Relaxed structures: Rb2KAuO

Superlattices of Rb2KAuO and Rb2NaAuO were built with (001) interfaces. Each has n planes of K and then n of Na, and n was varied. Each stands free: its atoms and lattice relaxed, so the two kinds of layer share one in-plane lattice. The two pure crystals are given unstrained, in the same structure.

Rb2KAuO (P4/mmm), relaxed in PBEsol (VASP):
{"group": "P4/mmm", "cell": {"a": 5.499, "c": 5.174}, "sites": [["Au", "1a", 0, 0, 0], ["K", "1c", 0.5, 0.5, 0], ["O", "1d", 0.5, 0.5, 0.5], ["Rb", "2e", 0, 0.5, 0.5]]}

Rb2KAuO (P4/mmm), relaxed in PBEsol+D3(BJ) (Quantum ESPRESSO):
{"group": "P4/mmm", "cell": {"a": 5.36, "c": 5.055}, "sites": [["Au", "1a", 0, 0, 0], ["K", "1c", 0.5, 0.5, 0], ["O", "1d", 0.5, 0.5, 0.5], ["Rb", "2e", 0, 0.5, 0.5]]}

Rb4KNaAu2O2 (P4/mmm), 1 + 1 superlattice, relaxed in PBEsol+D3(BJ) (Quantum ESPRESSO):
{"group": "P4/mmm", "cell": {"a": 5.405, "c": 9.415}, "sites": [["Au", "1a", 0, 0, 0], ["Au", "1b", 0, 0, 0.5], ["K", "1d", 0.5, 0.5, 0.5], ["Na", "1c", 0.5, 0.5, 0], ["O", "2h", 0.5, 0.5, 0.2326], ["Rb", "4i", 0, 0.5, 0.2386]]}

Rb4KNaAu2O2 (P4/mmm), 2 + 2 superlattice, relaxed in PBEsol (VASP):
{"group": "P4/mmm", "cell": {"a": 5.552, "c": 19.214}, "sites": [["Au", "2g", 0, 0, 0.1186], ["Au", "2g", 0, 0, 0.3692], ["K", "2h", 0.5, 0.5, 0.3659], ["Na", "2h", 0.5, 0.5, 0.1157], ["O", "1c", 0.5, 0.5, 0], ["O", "1d", 0.5, 0.5, 0.5], ["O", "2h", 0.5, 0.5, 0.2312], ["Rb", "2e", 0, 0.5, 0.5], ["Rb", "2f", 0, 0.5, 0], ["Rb", "4i", 0, 0.5, 0.2351]]}

Rb2NaAuO (P4/mmm), relaxed in PBEsol+D3(BJ) (Quantum ESPRESSO):
{"group": "P4/mmm", "cell": {"a": 5.464, "c": 4.37}, "sites": [["Au", "1a", 0, 0, 0], ["Na", "1c", 0.5, 0.5, 0], ["O", "1d", 0.5, 0.5, 0.5], ["Rb", "2e", 0, 0.5, 0.5]]}
